Relaxed structures: W2Ag

Films of W2Ag with (010) faces were cut to different thicknesses. Each has the bulk's composition, and bare surfaces. Indices refer to the conventional cell of the ordered crystal (Fmmm). On the cubic axes of the simpler crystal in which Ag and W aren't told apart, (010) is of the type {110}. The in-plane lattice was held at the bulk's, and all atoms relaxed.

The (010) surface of W2Ag (Fmmm), 4.4 Å film, relaxed in PBE (Quantum ESPRESSO):
6
Lattice="3.1981 0 0 -1.599 7.047 0 0 0 15.2141" pbc="T T F"
Ag 1.599 0 6.255
W 0 2.372 6.678
W 1.599 4.676 6.678
W 1.599 2.372 8.536
W 0 4.676 8.536
Ag 0 0 8.959

The (010) surface of W2Ag (Fmmm), 6.6 Å film, relaxed in PBE (Quantum ESPRESSO):
9
Lattice="3.1981 0 0 -1.599 7.047 0 0 0 17.4283" pbc="T T F"
Ag 1.599 0 6.332
W 0 2.538 6.588
W 1.599 4.509 6.588
Ag 0 0 8.714
W 1.599 2.381 8.714
W 0 4.666 8.714
W 0 2.538 10.84
W 1.599 4.509 10.84
Ag 1.599 0 11.097

The (010) surface of W2Ag (Fmmm), 8.9 Å film, relaxed in PBE (Quantum ESPRESSO):
12
Lattice="3.1981 0 0 -1.599 7.047 0 0 0 19.6424" pbc="T T F"
Ag 1.599 0 6.279
W 0 2.541 6.551
W 1.599 4.506 6.551
Ag 0 0 8.677
W 1.599 2.43 8.713
W 0 4.617 8.713
W 0 2.43 10.929
W 1.599 4.617 10.929
Ag 1.599 0 10.966
W 1.599 2.541 13.091
W 0 4.506 13.091
Ag 0 0 13.363

The (010) surface of W2Ag (Fmmm), 11.1 Å film, relaxed in PBE (Quantum ESPRESSO):
15
Lattice="3.1981 0 0 -1.599 7.047 0 0 0 21.8565" pbc="T T F"
Ag 1.599 0 6.25
W 0 2.523 6.604
W 1.599 4.524 6.604
Ag 0 0 8.642
W 1.599 2.408 8.716
W 0 4.639 8.716
Ag 1.599 0 10.928
W 0 2.423 10.928
W 1.599 4.624 10.928
W 1.599 2.408 13.141
W 0 4.639 13.141
Ag 0 0 13.214
W 0 2.523 15.253
W 1.599 4.524 15.253
Ag 1.599 0 15.606
